Relaxed structures: PbSbO3

In PbSbO3, every Sb atom was replaced by V, Nb or Sn. Each began in the structure of PbSbO3, and the atoms and the lattice relaxed within its symmetry.

PbVO3 (Pm-3m), spin-polarized, unstable to distortion according to a learned potential, relaxed in PBE (doubtful):
{"group": "Pm-3m", "cell": {"a": 3.896}, "sites": [["O", "3c", 0, 0.5, 0.5], ["Pb", "1a", 0, 0, 0], ["V", "1b", 0.5, 0.5, 0.5]]}

PbVO3 (Pm-3m), held on the lattice of PbSbO3, spin-polarized, relaxed in PBE:
{"group": "Pm-3m", "cell": {"a": 4.224}, "sites": [["O", "3c", 0, 0.5, 0.5], ["Pb", "1a", 0, 0, 0], ["V", "1b", 0.5, 0.5, 0.5]]}
